Computed properties of MgScAg10 (Imm2)

MgScAg10 was built from ScAg5 (P-62m) by replacing 50% of the Sc by Mg in an ordered pattern.

Method
r2SCAN: meta-GGA DFT (VASP), gave the structure
PBEsol: plane-wave DFT (VASP), relaxed for itself
SevenNet-l3i5: machine-learned potential, relaxed for itself

Computing times, on virtual CPUs of a shared Intel Xeon server
Method | k-points | One run
r2SCAN (VASP) | 7×7×7 | not given
r2SCAN (GPAW) | 7×7×7 | 11 min on 8 CPUs
PBEsol (VASP) | 7×7×7 | not given
TM (VASP) | 7×7×7 | not given
SevenNet-l3i5 | n/a | under 1 s on 1 CPU
One run is the wall time to compute the 12-atom cell from scratch, at fixed geometry with those k-points, plus any analysis of its bands, orbitals and charges, which differs between methods.

The density of states is a broadened average over interpolated bands, and can be 20% or more from the value at the Fermi level itself.

Structure
The crystal is orthorhombic (Imm2). Its primitive cell in extended XYZ format, in Å:
12
Lattice="5.0584 0 0 -2.5292 4.3747 4.7929 -2.5292 -4.3747 4.7929" pbc="T T T"
Mg 0.006 0 0
Sc 0.001 0 4.793
Ag 0.006 -2.923 4.793
Ag 2.522 1.467 4.793
Ag 2.522 -1.467 4.793
Ag 0.006 2.923 4.793
Ag 0.846 -1.466 7.219
Ag 0.846 -1.466 2.367
Ag 3.365 0 2.387
Ag -1.694 0 7.199
Ag 0.846 1.466 2.367
Ag 0.846 1.466 7.219

Properties
Property | Method and value
Formation energy (eV/atom) | r2SCAN gives −0.088, PBEsol gives −0.117, SevenNet-l3i5 gives −0.120
Volume per atom (Å³) | r2SCAN gives 17.68, PBEsol gives 17.08, SevenNet-l3i5 gives 18.39
Bulk modulus (GPa) | SevenNet-l3i5 gives 84
Density of states within 0.4 eV of E_F (states/eV per atom) | r2SCAN gives 0.39, PBEsol gives 0.40

It has no band gap in r2SCAN, and the states at the Fermi level are mainly Ag p, Sc d and Ag d.

Stability
At 0 K, SevenNet-l3i5 finds no imaginary vibration in a supercell of 24 atoms. Its r2SCAN energy of mixing from ScAg5 and MgAg5 in the P-62m structure is +9 meV/atom.